Orthorhombic Mn2Fe3Co3 from first principles

The starting structure is that of MnFe3 (P-6m2), with half of the Fe replaced by Co in one ordered arrangement.

VASP relaxed the cell in PBEsol, with PBE PAW potentials (Mn_pv, Fe, Co), a 500 eV cutoff, Gaussian smearing of 0.1 eV. That geometry also served for r2SCAN (VASP). A copy was also relaxed with the machine-learned potential MACE-MPA-0.

Computing times, on virtual CPUs of a shared server
Method | k-points | One run
PBEsol (VASP) | 16×5×9 | 4.3 min on 8 CPUs
r2SCAN (VASP) | 16×5×9 | 11 min on 8 CPUs
MACE-MPA-0 | n/a | under 1 s on 1 CPU
One run is the wall time to compute the 8-atom cell from scratch, at fixed geometry with those k-points, plus any analysis of its bands, orbitals and charges, which differs between methods.

The density of states is a broadened average over interpolated bands, and can be 20% or more from the value at the Fermi level itself. The formation energy's elemental references include antiferromagnetic fcc Mn. The spins were started parallel, and another order may lie lower. The k-mesh alone can make changes of about 3% in the density of states, so its trend here is hardly resolved.

Formation energy (eV/atom): MACE-MPA-0 gives 0.042
Spin moment per atom (μB): r2SCAN gives 2.35
Volume per atom (Å³): MACE-MPA-0 gives 10.95
Bulk modulus (GPa): MACE-MPA-0 gives 135
Density of states at E_F (states/eV per atom): r2SCAN gives 1.08

The force field MEAM disagrees on the bulk modulus, giving 199 GPa. Local-orbital PBE in the program CP2K has no result, as it didn't converge within the allowed steps.

At 0 K, MACE-MPA-0 finds no imaginary vibration in a supercell of 64 atoms.

data_Mn2Fe3Co3
_symmetry_space_group_name_H-M 'Pmm2'
_symmetry_Int_Tables_number 25
_cell_length_a 2.432
_cell_length_b 7.779
_cell_length_c 4.229
_cell_angle_alpha 90
_cell_angle_beta 90
_cell_angle_gamma 90
loop_
_atom_site_label
_atom_site_fract_x
_atom_site_fract_y
_atom_site_fract_z
Mn1 0.5 0 0.8319
Mn2 0 0 0.3334
Fe1 0 0.2467 0.6659
Fe2 0 0.5 0.3356
Co1 0.5 0.5 0.8338
Co2 0.5 0.2464 0.1668